Relaxed structures: WTe2

Sheets with different numbers of (0001) layers were taken from layered WTe2, stacked as in the bulk. Each sheet stands free in vacuum, and its atoms and in-plane lattice relaxed.

A sheet of WTe2 (P63/mmc), 2 layers, relaxed in r2SCAN+rVV10 (VASP):
6
Lattice="3.5443 0 0 -1.7721 3.0694 0 0 0 23.7023" pbc="T T F"
Te 0 2.046 6.484
W 1.772 1.023 8.284
Te 0 2.046 10.086
Te 1.772 1.023 13.616
W 0 2.046 15.418
Te 1.772 1.023 17.218
